Relaxed structures: BaSrTi2O6

In BaSrTi2O6, one Ti atom in 6 was replaced by Zr, In or Ta. All runs used one cell of 30 atoms, in which the atoms and the lattice relaxed.

BaSrTi2O6 (Amm2), relaxed in r2SCAN (VASP):
{"group": "Amm2", "cell": {"a": 7.891, "b": 5.613, "c": 5.625}, "sites": [["Ba", "2b", 0.5, 0, 0.0008], ["O", "2a", 0, 0, 0.4864], ["O", "2b", 0.5, 0, 0.492], ["O", "8f", 0.242, 0.248, 0.7387], ["Sr", "2a", 0, 0, 0.0057], ["Ti", "4c", 0.2452, 0, 0.51]]}

Zr substituting for Ti in BaSrTi2O6 (Amm2), 1 in 6, relaxed in r2SCAN (VASP):
30
Lattice="0.0042 0 -5.6728 -7.9717 0 0.0058 0.0021 8.4948 -2.8364" pbc="T T T"
O -6.037 7.023 -7.174
O -1.931 7.053 -7.169
Ba -3.946 0 -5.668
O -3.978 2.842 -5.715
Ti -6.006 2.86 -5.663
O -0.01 2.88 -5.733
Ba -3.961 5.627 -5.668
Sr -0.034 0 -5.638
Ti -1.944 2.831 -5.593
Sr -0.013 5.614 -5.638
O -1.933 1.442 -4.333
O -6.039 1.472 -4.338
O -6.029 4.24 -4.297
O -1.942 4.235 -4.325
O -1.915 7.095 -4.312
O -6.057 7.019 -4.241
O -0.068 0 -2.952
O -3.905 0 -2.887
O -0.012 5.614 -2.896
O -3.98 5.653 -2.879
Zr -6 0 -2.835
Ba -3.963 2.868 -2.832
Sr -0.015 2.881 -2.802
Ti -6.008 5.635 -2.827
Ti -1.946 5.664 -2.756
Ti -1.95 0 -2.743
O -1.918 1.4 -1.476
O -6.031 4.254 -1.46
O -1.944 4.259 -1.489
O -6.059 1.476 -1.404

Zr substituting for Ti in BaSrTi2O6 (Amm2), 1 in 6, relaxed in PBEsol (VASP):
30
Lattice="0.0044 0 -5.6423 -7.9247 0 0.006 0.0022 8.4482 -2.8212" pbc="T T T"
O -5.992 6.987 -7.14
O -1.927 7.018 -7.128
O -3.952 2.827 -5.69
O -0.008 2.872 -5.703
Ba -3.922 0 -5.635
Sr -0.034 0 -5.6
Ti -5.969 2.847 -5.63
Ti -1.939 2.816 -5.563
Ba -3.937 5.595 -5.635
Sr -0.015 5.581 -5.599
O -1.929 1.43 -4.307
O -5.994 1.462 -4.318
O -5.984 4.219 -4.274
O -1.937 4.218 -4.299
O -1.903 7.053 -4.286
O -6.022 6.977 -4.221
O -0.068 0 -2.957
O -3.881 0 -2.876
O -3.954 5.621 -2.869
O -0.011 5.576 -2.882
Zr -5.961 0 -2.818
Ba -3.939 2.853 -2.814
Sr -0.017 2.867 -2.778
Ti -5.971 5.601 -2.809
Ti -1.94 0 -2.729
Ti -1.942 5.632 -2.742
O -1.905 1.395 -1.465
O -5.986 4.23 -1.453
O -1.94 4.23 -1.478
O -6.024 1.471 -1.4

In substituting for Ti in BaSrTi2O6 (Amm2), 1 in 6, spin-polarized, relaxed in r2SCAN (VASP):
30
Lattice="0.0016 0 -5.6741 -7.9889 0 0.0022 0.0008 8.5087 -2.8371" pbc="T T T"
O -6.074 6.989 -7.188
O -1.941 7.051 -7.172
Ba -3.972 0 -5.672
Ti -5.992 2.849 -5.691
O -4.001 2.86 -5.715
O -0.036 2.93 -5.718
Sr -7.974 5.657 -5.66
Ba -3.978 5.665 -5.683
Sr 0.002 0 -5.642
Ti -1.93 2.843 -5.616
O -6.075 1.52 -4.351
O -1.942 1.458 -4.335
O -6.047 4.253 -4.285
O -1.973 4.253 -4.326
O -1.919 7.095 -4.291
O -6.096 6.993 -4.207
O -0.102 0 -2.952
In -5.994 0 -2.852
O -3.867 0 -2.883
O -4.002 5.648 -2.878
O -0.037 5.578 -2.881
Ti -5.993 5.66 -2.854
Ba -3.979 2.844 -2.846
Sr -7.975 2.852 -2.823
Ti -1.931 5.666 -2.779
Ti -1.944 0 -2.748
O -1.92 1.414 -1.454
O -1.974 4.255 -1.489
O -6.097 1.516 -1.37
O -6.047 4.256 -1.448

In substituting for Ti in BaSrTi2O6 (Amm2), 1 in 6, spin-polarized, relaxed in PBEsol (VASP):
30
Lattice="0.0024 0 -5.647 -7.9399 0 0.0034 0.0012 8.4675 -2.8235" pbc="T T T"
O -6.024 6.953 -7.155
O -1.933 7.019 -7.137
Ti -5.97 2.841 -5.66
O -3.962 2.849 -5.692
O -0.027 2.928 -5.691
Ba -3.954 5.635 -5.652
Ba -3.947 0 -5.642
Sr -0.004 0 -5.607
Ti -1.937 2.83 -5.585
Sr -7.934 5.627 -5.624
O -1.934 1.448 -4.313
O -6.025 1.514 -4.331
O -5.995 4.234 -4.268
O -1.964 4.237 -4.305
O -1.9 7.059 -4.269
O -6.059 6.957 -4.187
O -0.1 0 -2.966
O -3.838 0 -2.871
O -0.029 5.54 -2.868
O -3.964 5.619 -2.869
In -5.952 0 -2.836
Sr -7.935 2.84 -2.801
Ba -3.956 2.832 -2.829
Ti -5.971 5.627 -2.837
Ti -1.938 5.638 -2.761
Ti -1.932 0 -2.73
O -1.965 4.231 -1.481
O -1.901 1.408 -1.446
O -6.061 1.51 -1.363
O -5.996 4.234 -1.444

Ta substituting for Ti in BaSrTi2O6 (Amm2), 1 in 6, relaxed in r2SCAN (VASP):
30
Lattice="-0.0001 0 -5.6241 -7.9544 0 -0.0002 0 8.4381 -2.8121" pbc="T T T"
O -6.024 7.033 -7.054
O -1.929 7.038 -7.05
O -7.947 2.808 -5.647
O -3.98 2.811 -5.647
Ti -1.949 2.807 -5.647
Ti -6.001 2.854 -5.647
Ba -3.941 5.59 -5.647
Sr -0.045 5.581 -5.646
O -6.024 1.405 -4.241
O -1.929 1.4 -4.238
O -6.026 4.219 -4.241
O -1.92 4.219 -4.24
O -6.024 7.033 -4.24
O -1.929 7.039 -4.245
Ta -5.995 0 -2.835
O -3.987 0 -2.835
Ti -1.952 0 -2.835
O -0.01 0 -2.835
Ba -3.941 2.848 -2.835
Sr -0.045 2.857 -2.834
O -7.947 5.63 -2.835
Ti -6.001 5.584 -2.835
O -3.98 5.627 -2.835
Ti -1.949 5.631 -2.835
O -6.024 1.405 -1.428
O -1.929 1.399 -1.433
O -6.026 4.219 -1.429
O -1.92 4.219 -1.428
Ba -3.932 0 -0.023
Sr -0.058 0 -0.022

Ta substituting for Ti in BaSrTi2O6 (Amm2), 1 in 6, relaxed in PBEsol (VASP):
30
Lattice="0 0 -5.5939 -7.9129 0 -0.0001 0 8.3934 -2.7969" pbc="T T T"
O -5.987 6.991 -7.02
O -1.923 7.001 -7.012
O -7.906 2.795 -5.616
Ti -5.968 2.839 -5.616
O -3.958 2.797 -5.616
Ti -1.943 2.791 -5.617
Sr -0.048 5.548 -5.616
Ba -3.92 5.559 -5.616
O -5.987 1.402 -4.223
O -1.923 1.393 -4.215
O -5.989 4.197 -4.218
O -1.915 4.197 -4.218
O -5.987 6.991 -4.214
O -1.923 7.001 -4.221
Ta -5.961 0 -2.819
O -3.958 0 -2.819
Ti -1.946 0 -2.82
O -0.013 0 -2.819
Ba -3.92 2.834 -2.819
Sr -0.048 2.845 -2.819
O -7.906 5.599 -2.819
Ti -5.968 5.554 -2.819
O -3.958 5.596 -2.819
Ti -1.943 5.602 -2.82
O -5.987 1.402 -1.417
O -1.923 1.392 -1.424
O -5.989 4.197 -1.422
O -1.915 4.197 -1.421
Ba -3.911 0 -0.023
Sr -0.062 0 -0.022
